Monoclinic Ga3Al3N5Sb from first principles

This crystal was derived from Ga3Al3N5P (Cm; itself made from GaN by substitution) by replacing P by Sb.

How was it computed?
VASP relaxed the cell in PBEsol, with PBE PAW potentials (N, Al, Ga_d, Sb), a 520 eV cutoff, Gaussian smearing of 0.1 eV. A copy was also relaxed with the machine-learned potential PET-OMAD-S.

Computing times, on virtual CPUs of a shared server
Method | k-points | One run
PBEsol (VASP) | 10×10×4 | 3.3 min on 4 CPUs
r2SCAN (VASP) | 10×10×4 | 5.4 min on 6 CPUs
PET-OMAD-S | n/a | under 1 s on 1 CPU
One run is the wall time to compute the 12-atom cell from scratch, at fixed geometry with those k-points, plus any analysis of its bands, orbitals and charges, which differs between methods.

The density of states is a broadened average over interpolated bands, and can be 20% or more from the value at the Fermi level itself. The orbitals' densities at the program's own Fermi level add up to more than the PBEsol density of states. Two such values in three are over 10% too low, and some by half.

Where are the atoms?
The crystal is monoclinic (Cm). Its primitive cell in fractional coordinates:
a, b, c = 3.215, 6.596, 8.022 Å; α, β, γ = 104.39°, 90°, 104.1°
N 0.2627 0.5255 0.4183
N 0.9973 0.9946 0.3699
N 0.9455 0.891 0.716
N 0.6454 0.2909 0.6711
N 0.5841 0.1682 0.0615
Al 0.0638 0.1275 0.6046
Al 0.4622 0.9244 0.8463
Al 0.6755 0.351 0.9131
Sb 0.3286 0.6573 0.0232
Ga 0.4025 0.8049 0.3417
Ga 0.7769 0.5537 0.5644
Ga 0.1056 0.2111 0.2201

What does the calculation predict?
Method | Formation energy (eV/atom) | Volume per atom (Å³) | Bulk modulus (GPa) | Density of states within 0.4 eV of E_F (states/eV per atom)
PBEsol | −0.533 | 13.29 | n/a | 0.12
PET-OMAD-S | −0.555 | 13.23 | 127 | n/a

It has no band gap in PBEsol.

What is known of its stability?
At 0 K, PET-OMAD-S finds no imaginary vibration in a supercell of 24 atoms.